Relaxed structures: In3Ga2P2As3

Films of In3Ga2P2As3 with (11-20) faces were cut to different thicknesses. Each has the bulk's composition, and bare surfaces. Indices refer to the conventional cell of the ordered crystal (R3m). The in-plane lattice was held at the bulk's, and all atoms relaxed.

The (11-20) surface of In3Ga2P2As3 (R3m), 4.2 Å film, relaxed in PBE (VASP):
20
Lattice="17.3147 0 0 -1.012 7.1794 0 0 0 15.093" pbc="T T F"
As 9.432 5.104 6.118
As 2.363 6.668 6.088
As 13.72 0.926 6.317
P 16.532 3.674 6.28
P 6.594 2.379 6.528
In 11.348 0.148 7.242
Ga 14.459 3.109 7.235
Ga 7.315 4.523 7.233
In 0.059 5.905 7.179
In 4.272 1.666 7.308
In 3.766 5.256 7.785
Ga 7.821 0.934 7.86
In 0.565 2.315 7.914
In 10.842 3.738 7.851
Ga 13.953 6.699 7.858
P 6.088 5.969 8.565
P 17.038 0.084 8.813
As 13.214 4.516 8.776
As 9.938 1.514 8.975
As 2.869 3.078 9.005

The (11-20) surface of In3Ga2P2As3 (R3m), 6.3 Å film, relaxed in PBE (VASP):
30
Lattice="17.3147 0 0 -1.012 7.1794 0 0 0 17.186" pbc="T T F"
As 9.537 4.929 6.147
As 2.593 6.396 6.125
As 13.929 0.744 6.33
P 16.634 3.551 6.279
P 6.764 2.249 6.481
In 11.368 0.182 6.78
In 4.301 1.666 6.802
In 0.067 5.934 6.812
Ga 14.437 3.087 6.943
Ga 7.271 4.517 7.006
P 17.084 0.102 8.593
Ga 7.468 1.256 8.593
As 9.965 1.531 8.593
In 0.192 2.661 8.593
As 2.862 3.02 8.593
In 10.481 4.141 8.593
As 13.178 4.503 8.593
In 3.487 5.618 8.593
P 6.105 5.938 8.593
Ga 13.66 7.03 8.593
Ga 14.437 3.087 10.243
Ga 7.271 4.517 10.18
In 11.368 0.182 10.406
In 4.301 1.666 10.384
In 0.067 5.934 10.374
P 6.764 2.249 10.704
As 13.929 0.744 10.856
P 16.634 3.551 10.907
As 9.537 4.929 11.039
As 2.593 6.396 11.061

The (11-20) surface of In3Ga2P2As3 (R3m), 8.4 Å film, relaxed in PBE (VASP):
40
Lattice="17.3147 0 0 -1.012 7.1794 0 0 0 19.2789" pbc="T T F"
As 2.56 6.43 6.025
As 9.509 4.948 6.068
As 13.902 0.749 6.347
P 16.662 3.541 6.257
P 6.782 2.244 6.573
In 11.37 0.128 6.909
In 4.338 1.606 6.939
In 0.105 5.892 6.919
Ga 14.505 3.054 7.041
Ga 7.328 4.499 7.131
In 10.607 4.042 8.351
In 3.565 5.522 8.351
In 0.295 2.579 8.459
Ga 13.707 6.942 8.501
P 17.103 0.056 8.643
Ga 7.526 1.182 8.589
As 13.254 4.441 8.649
As 10.003 1.489 8.694
As 2.935 2.969 8.682
P 6.132 5.892 8.651
As 13.76 0.852 10.63
P 6.638 2.302 10.628
P 16.597 3.646 10.636
As 9.497 5.078 10.585
As 2.429 6.558 10.597
Ga 7.02 4.771 10.69
Ga 14.213 3.352 10.778
In -0.211 6.169 10.82
In 11.113 0.452 10.928
In 4.071 1.932 10.928
Ga 7.834 0.909 12.148
Ga 13.999 6.644 12.238
In 3.832 5.195 12.34
In 0.611 2.302 12.36
In 10.864 3.717 12.369
P 6.276 5.834 12.706
As 13.396 4.339 12.931
P 16.156 7.131 13.022
As 10.015 1.358 13.211
As 3.066 2.841 13.254
